Relaxed structures: Zn2Si2Se3Te3

In Zn2Si2Se3Te3, every Si atom was replaced by Ge or Sn. Each began in the structure of Zn2Si2Se3Te3, and the atoms and the lattice relaxed within its symmetry.

Zn2Ge2Se3Te3 (Cm), held on the lattice of Zn2Si2Se3Te3, relaxed in PBE+D3(BJ) (VASP):
{"group": "Cm", "cell": {"a": 13.803, "b": 3.616, "c": 10.145, "beta": 93.69}, "sites": [["Ge", "2a", 0.1511, 0.5, 0.5312], ["Ge", "2a", 0.3555, 0, 0.4665], ["Se", "2a", 0.1325, 0.5, 0.0634], ["Se", "2a", 0.1907, 0, 0.3564], ["Se", "2a", 0.3162, 0.5, 0.6396], ["Te", "2a", 0.0592, 0, 0.6927], ["Te", "2a", 0.3687, 0, 0.9282], ["Te", "2a", 0.4451, 0.5, 0.2996], ["Zn", "2a", 0.1742, 0, 0.9137], ["Zn", "2a", 0.3067, 0.5, 0.1087]]}
